Relaxed structures: NbSbCl

In NbSbCl, every Cl atom was replaced by F, Br or I. Each began in the structure of NbSbCl, and the atoms and the lattice relaxed within its symmetry.

NbSbBr (R3m), held on the lattice of NbSbCl, relaxed in PBE+D3(BJ) (VASP):
{"group": "R3m", "cell": {"a": 3.168, "c": 23.064}, "sites": [["Br", "3a", 0, 0, 0.4209], ["Nb", "3a", 0, 0, 0.0064], ["Sb", "3a", 0, 0, 0.5727]]}
